Computed properties of Ti3Co4Al (P4/mmm)

The starting structure is a calculated one from the Alexandria database (agm005917841).

Method
We optimised the atoms and lattice with plane-wave r2SCAN in VASP, keeping the symmetry. We then ran rev-vdW-DF2+SOC (VASP) on the result. For comparison we relaxed it with PBEsol (VASP).

Computing times, on virtual CPUs of a shared Intel Xeon server
Method | k-points | One run
r2SCAN (VASP) | 9×9×6 | not given
r2SCAN (GPAW) | 9×9×6 | 4.4 min on 8 CPUs
PBEsol (VASP) | 9×9×6 | not given
rev-vdW-DF2+SOC (VASP) | 9×9×6 | not given
SCAN (VASP) | 9×9×6 | not given
MS0 (VASP) | 9×9×6 | not given
PBEsol+DMFT (w2dynamics) | 10×10×8 | not given
One run is the wall time to compute the 8-atom cell from scratch, at fixed geometry with those k-points, plus any analysis of its bands, orbitals and charges, which differs between methods. DMFT's k-points and times are for primitive cells, which can have fewer atoms, and one run covers its bands and all the iterations of its loop.

r2SCAN tends to overstate a metal's moments. The density of states is a broadened average over interpolated bands, and can be 20% or more from the value at the Fermi level itself. Bulk Ti3Co4Al was computed with parallel spins. At its relaxed geometry under PBEsol, the lower of two antiparallel starts ends within 15 meV per magnetic atom, so the true order is left open. That test may not hold for r2SCAN, which finds much larger moments.

Properties
Formation energy (eV/atom): r2SCAN gives −0.519, PBEsol gives −0.509
Spin moment per atom (μB): r2SCAN gives 0.37, PBEsol gives 0.29, rev-vdW-DF2+SOC gives 0.32
Volume per atom (Å³): r2SCAN gives 12.85, PBEsol gives 12.34
Density of states at E_F (states/eV per atom): r2SCAN gives 0.38, PBEsol gives 0.85, rev-vdW-DF2+SOC gives 0.83

It has no band gap in r2SCAN, and the states at the Fermi level are mainly Ti d and Co d. Local-orbital LDA in the program SIESTA disagrees on the spin moment per atom, giving 0.00 μB. MS0 in the program VASP disagrees on the formation energy, giving −0.702 eV/atom. Dynamical mean-field theory (PBEsol+DMFT in w2dynamics; U = 7.3 eV and J = 0.88 eV on Co d; U = 3.7 eV and J = 0.57 eV on Ti d) describes the paramagnet at 600 K. Such results depend on U and J. The paramagnet is a Fermi liquid. It has a mass enhancement of 1.6 and no large unscreened d moment.

Stability
At 0 K, the machine-learned potential MACE-MPA-0 finds no imaginary vibration in a supercell of 64 atoms.

Structure
The crystal is tetragonal (P4/mmm). Its primitive cell in extended XYZ format, in Å:
8
Lattice="4.1755 0 0 0 4.1755 0 0 0 5.8966" pbc="T T T"
Al 2.088 2.088 2.948
Ti 0 0 0
Ti 0 0 2.948
Ti 2.088 2.088 0
Co 0 2.088 1.458
Co 0 2.088 4.439
Co 2.088 0 1.458
Co 2.088 0 4.439